Relaxed structures: Pb6SiO8

One point defect at a time was put into Pb6SiO8: Si-on-Pb antisite (site 1 of 2); Li interstitial. The perfect cell has 30 atoms. Its lattice was held, and the atoms relaxed.

Pb6SiO8 (P63mc), relaxed in optB88-vdW (SIESTA):
{"group": "P6_3mc", "cell": {"a": 7.569, "c": 12.38}, "sites": [["O", "2b", "1/3", "2/3", 0.1367], ["O", "2b", "1/3", "2/3", 0.7329], ["O", "6c", 0.0919, 0.546, 0.5523], ["O", "6c", 0.1798, 0.3596, 0.9132], ["Pb", "6c", 0.0013, 0.5006, 0.8471], ["Pb", "6c", 0.166, 0.332, 0.0927], ["Si", "2b", "1/3", "2/3", 0.5974]]}

A neutral Si-on-Pb antisite (site 1 of 2) in Pb6SiO8 (P63mc), 30-atom cell, relaxed in PBEsol (VASP):
30
Lattice="-7.4695 0 0 3.7348 -6.4688 0 0 0 12.2014" pbc="T T T"
O -2.375 -2.93 0.638
O -3.725 -0.592 0.638
O -5.07 -2.927 0.801
Pb -1.914 -5.418 0.905
Pb 1.74 -5.483 1.209
Pb -0.143 -2.22 1.209
Si -3.688 -2.129 1.242
O -0.104 -4.373 1.628
O -3.607 -2.083 2.908
Pb -5.481 -3.164 4.064
Pb 0.026 -6.447 4.384
Pb -1.836 -3.223 4.384
O -3.728 -4.125 5.01
O -5.436 -1.166 5.01
O -2.203 -1.272 5.441
O 1.316 -3.553 6.603
O -0.055 -5.906 6.767
O -1.407 -3.564 6.767
Si -2.275 -1.313 7.133
Pb -3.895 -4.383 7.166
Pb -5.743 -1.182 7.166
Si -0.016 -4.322 7.253
O -3.707 -2.14 7.502
O 0.117 -4.245 8.899
Pb 0.192 -6.311 10.152
Pb -1.635 -3.148 10.152
Pb -5.412 -3.125 10.648
O -1.527 -5.194 10.997
O 1.736 -5.198 11.25
O 0.101 -2.366 11.25

A neutral Si-on-Pb antisite (site 1 of 2) in Pb6SiO8 (P63mc), 30-atom cell, relaxed in optB88-vdW (SIESTA):
30
Lattice="-7.5691 0 0 3.7845 -6.555 0 0 0 12.3805" pbc="T T T"
O -2.455 -2.989 0.583
O -3.816 -0.632 0.583
Pb -2.013 -5.532 0.829
O -5.165 -2.982 0.956
Pb 1.732 -5.587 1.262
Pb -0.188 -2.261 1.262
Si -3.736 -2.157 1.265
O -0.191 -4.48 1.755
O -3.534 -2.04 2.941
Pb -5.517 -3.185 4.049
Pb 0.055 -6.486 4.482
Pb -1.805 -3.264 4.482
O -3.75 -4.262 5.012
O -5.566 -1.117 5.012
O -2.199 -1.27 5.592
O 1.281 -3.631 6.585
O -0.092 -6 6.961
O -1.458 -3.634 6.961
Pb -3.993 -4.502 7.23
Pb -5.896 -1.207 7.23
Si -2.336 -1.349 7.305
Si -0.015 -4.379 7.38
O -3.809 -2.199 7.644
O 0.267 -4.216 9.024
Pb 0.261 -6.387 10.26
Pb -1.616 -3.136 10.26
Pb -5.423 -3.131 10.849
O -1.57 -5.277 11.048
O 1.855 -5.279 11.431
O 0.14 -2.309 11.431

A neutral Li interstitial in Pb6SiO8 (P63mc), 30-atom cell, relaxed in PBEsol (VASP):
{"group": "P3m1", "cell": {"a": 7.47, "c": 12.201}, "sites": [["Li", "1a", 0, 0, 0.8802], ["O", "1b", "1/3", "2/3", 0.0935], ["O", "1b", "1/3", "2/3", 0.7359], ["O", "1c", "2/3", "1/3", 0.2279], ["O", "1c", "2/3", "1/3", 0.636], ["O", "3d", 0.0914, 0.5457, 0.5536], ["O", "3d", 0.1603, 0.3205, 0.9045], ["O", "3d", 0.3748, 0.1874, 0.4148], ["O", "3d", 0.5456, 0.0913, 0.0463], ["Pb", "3d", 0.0005, 0.5003, 0.8443], ["Pb", "3d", 0.1655, 0.3309, 0.0889], ["Pb", "3d", 0.3354, 0.1677, 0.5918], ["Pb", "3d", 0.5026, 0.0051, 0.3446], ["Si", "1b", "1/3", "2/3", 0.5983], ["Si", "1c", "2/3", "1/3", 0.0919]]}

A neutral Li interstitial in Pb6SiO8 (P63mc), 30-atom cell, relaxed in optB88-vdW (SIESTA):
{"group": "P3m1", "cell": {"a": 7.569, "c": 12.38}, "sites": [["Li", "1a", 0, 0, 0.8777], ["O", "1b", "1/3", "2/3", 0.1047], ["O", "1b", "1/3", "2/3", 0.7354], ["O", "1c", "2/3", "1/3", 0.2275], ["O", "1c", "2/3", "1/3", 0.6445], ["O", "3d", 0.0919, 0.546, 0.5536], ["O", "3d", 0.1569, 0.3139, 0.9029], ["O", "3d", 0.3642, 0.1821, 0.4123], ["O", "3d", 0.5458, 0.0916, 0.0465], ["Pb", "3d", 0.1632, 0.3265, 0.0897], ["Pb", "3d", 0.3315, 0.1658, 0.5918], ["Pb", "3d", 0.5007, 0.0014, 0.3434], ["Pb", "3d", 0.5011, 0.0022, 0.8432], ["Si", "1b", "1/3", "2/3", 0.5982], ["Si", "1c", "2/3", "1/3", 0.0919]]}
